Computed properties of In4BNAs4 (R3m)

This crystal was derived from Ga4BNP4 (R3m; itself made from GaP by substitution) by replacing Ga by In, then replacing P by As.

Structure relaxed by r2SCAN in the program VASP. Relaxed separately: PBEsol (VASP) and the machine-learned potential PET-OMat-S.

Computing times, on virtual CPUs of a shared AMD EPYC server
Method | k-points | One run
r2SCAN (VASP) | 10×10×10 | 4.3 min on 8 CPUs
PBEsol (VASP) | 10×10×10 | 3.3 min on 6 CPUs
HSE06 (VASP) | 6×6×6 | 2.3 h on 16 CPUs
PET-OMat-S | n/a | under 1 s on 1 CPU
One run is the wall time to compute the 10-atom cell from scratch, at fixed geometry with those k-points, plus any analysis of its bands, orbitals and charges, which differs between methods.

data_In4BNAs4
_symmetry_space_group_name_H-M 'R3m'
_symmetry_Int_Tables_number 160
_cell_length_a 3.981
_cell_length_b 3.981
_cell_length_c 49.74
_cell_angle_alpha 90
_cell_angle_beta 90
_cell_angle_gamma 120
loop_
_atom_site_label
_atom_site_fract_x
_atom_site_fract_y
_atom_site_fract_z
B1 0 0 0.9978
N1 0 0 0.2539
As1 0 0 0.0391
As2 0 0 0.4468
As3 0 0 0.8546
As4 0 0 0.6519
In1 0 0 0.3946
In2 0 0 0.8025
In3 0 0 0.2105
In4 0 0 0.5985

B has 4 As at 2.05 to 2.38 Å.

At 0 K, PET-OMat-S finds no imaginary vibration in a supercell of 40 atoms. In r2SCAN it is unstable against its elements.

Property | r2SCAN | PBEsol | PET-OMat-S
Formation energy (eV/atom) | 0.028 | 0.161 | 0.151
Volume per atom (Å³) | 22.75 | 22.45 | 23.49
Bulk modulus (GPa) | n/a | n/a | 61

It has no band gap in r2SCAN.